Cu3AsS4 (I-42m)

This crystal was modelled from Cu3SbS4 (I-42m) by replacing Sb by As.

Structure relaxed by PBEsol in a DFT program. Relaxed separately: the machine-learned potential PET-MAD-S 1.6 and r2SCAN.

Computing times, on virtual CPUs of a shared Intel Xeon (Granite Rapids) server
Method | k-points | One run
PBEsol | 10×10×10 | 3.1 min on 1 CPU
r2SCAN | 10×10×10 | 1.9 min on 2 CPUs
PET-MAD-S 1.6 | n/a | under 1 s on 1 CPU
One run is the wall time to compute the 8-atom cell from scratch, at fixed geometry with those k-points, plus any analysis of its bands, orbitals and charges, which differs between methods.

The density of states is a broadened average over interpolated bands, and can be 20% or more from the value at the Fermi level itself. The orbitals' densities at the program's own Fermi level add up to more than the PBEsol density of states. Two such values in three are over 10% too low, and some by half. The formation energy's elemental references include the S8 molecule.

The crystal is tetragonal (I-42m). Its primitive cell in extended XYZ format, in Å:
8
Lattice="-2.6136 2.6136 5.2045 2.6136 -2.6136 5.2045 2.6136 2.6136 -5.2045" pbc="T T T"
S 1.316 1.316 -1.328
S -1.298 1.298 6.533
S 1.298 -1.298 6.533
S 1.298 1.298 3.876
Cu 2.614 0 2.602
Cu 0 2.614 2.602
Cu 0 0 5.205
As 0 0 0

Property | PBEsol | PET-MAD-S 1.6 | r2SCAN
Formation energy (eV/atom) | −0.251 | −0.311 | −0.307
Volume per atom (Å³) | 17.78 | 18.17 | 18.11
Bulk modulus (GPa) | 85 | 80 | 82
Density of states at E_F (states/eV per atom) | 0.18 | n/a | 0.07
Shear modulus (GPa) | 34 | 33 | 36
Debye temperature from elasticity (K) | 345 | 341 | 356

It has no band gap in PBEsol, and the states at the Fermi level are mainly S p and Cu d.

The measured lattice constant a is 5.29 Å (Gaines, 1957; one of 2 reports), while PBEsol gives 5.227 Å. The measured lattice constant c is 10.438 Å (Kanazawa, 1984; one of 2 reports), while PBEsol gives 10.409 Å. The measured volume per atom is 18.26 Å³ (Kanazawa, 1984; one of 2 reports), while PBEsol gives 17.78 Å³. The measured band gap is 1.2 eV (quoted by Centeno et al., 2022), while PBEsol gives 0.00 eV.

At 0 K, PBEsol finds no imaginary vibration in a supercell of 64 atoms.